Relaxed structures: WFe2Ni

Films of WFe2Ni with (100) faces were cut to different thicknesses. Each has the bulk's composition, and bare surfaces. The in-plane lattice was held at the bulk's, and all atoms relaxed.

The (100) surface of WFe2Ni (I-4m2), 3.6 Å film, spin-polarized, relaxed in r2SCAN:
8
Lattice="7.0543 0 0 0 3.7017 0 0 0 14.8051" pbc="T T F"
Fe 1.842 0 6.264
Fe 6.971 1.851 6.302
Ni 5.193 0 6.667
W 3.629 1.851 6.758
W 0.102 0 8.047
Ni 1.666 1.851 8.138
Fe 3.444 0 8.503
Fe 5.369 1.851 8.541

The (100) surface of WFe2Ni (I-4m2), 3.6 Å film, spin-polarized, relaxed in PBEsol:
8
Lattice="7.1282 0 0 0 3.6107 0 0 0 14.8051" pbc="T T F"
Fe 1.793 0 6.51
Fe 7.074 1.805 6.528
Ni 5.321 0 6.59
W 3.632 1.805 6.643
W 0.068 0 8.162
Ni 1.757 1.805 8.215
Fe 3.51 0 8.277
Fe 5.358 1.805 8.295

The (100) surface of WFe2Ni (I-4m2), 5.4 Å film, spin-polarized, relaxed in r2SCAN:
12
Lattice="7.0543 0 0 0 3.7017 0 0 0 16.6101" pbc="T T F"
Fe 1.808 0 6.387
W 3.615 1.851 6.474
Fe 6.994 1.851 6.476
Ni 5.239 0 6.558
W 0.009 0 8.305
Fe 3.494 0 8.305
Ni 1.829 1.851 8.305
Fe 5.209 1.851 8.305
Ni 5.239 0 10.052
W 3.615 1.851 10.136
Fe 6.994 1.851 10.134
Fe 1.808 0 10.224

The (100) surface of WFe2Ni (I-4m2), 5.4 Å film, spin-polarized, relaxed in PBEsol:
12
Lattice="7.1282 0 0 0 3.6107 0 0 0 16.6101" pbc="T T F"
Fe 1.826 0 6.544
Fe 0.004 1.805 6.509
Ni 5.299 0 6.605
W 3.599 1.805 6.592
W -0.001 0 8.305
Fe 3.516 0 8.305
Ni 1.815 1.805 8.305
Fe 5.291 1.805 8.305
Ni 5.299 0 10.005
W 3.599 1.805 10.018
Fe 1.826 0 10.067
Fe 0.004 1.805 10.101

The (100) surface of WFe2Ni (I-4m2), 7.2 Å film, spin-polarized, relaxed in r2SCAN:
16
Lattice="7.0543 0 0 0 3.7017 0 0 0 18.4152" pbc="T T F"
Fe 1.814 0 6.344
Fe 7.021 1.851 6.389
Ni 5.191 0 6.513
W 3.605 1.851 6.526
W 7.048 0 8.188
Fe 3.531 0 8.339
Ni 1.804 1.851 8.26
Fe 5.258 1.851 8.315
Fe 1.731 0 10.1
Fe 0.003 1.851 10.077
Ni 5.332 0 10.155
W 3.52 1.851 10.228
W 0.078 0 11.89
Ni 1.664 1.851 11.902
Fe 3.493 0 12.026
Fe 5.341 1.851 12.071

The (100) surface of WFe2Ni (I-4m2), 7.2 Å film, spin-polarized, relaxed in PBEsol:
16
Lattice="7.1282 0 0 0 3.6107 0 0 0 18.4152" pbc="T T F"
Fe 0.003 1.805 6.496
Fe 1.772 0 6.59
Ni 5.343 0 6.601
W 3.572 1.805 6.634
Fe 3.553 0 8.227
W 0.012 0 8.323
Fe 5.342 1.805 8.296
Ni 1.788 1.805 8.351
Fe 1.778 0 10.119
Ni 5.352 0 10.065
W 3.577 1.805 10.093
Fe 7.117 1.805 10.188
W 0.007 0 11.781
Ni 1.779 1.805 11.814
Fe 5.336 1.805 11.826
Fe 3.567 0 11.919
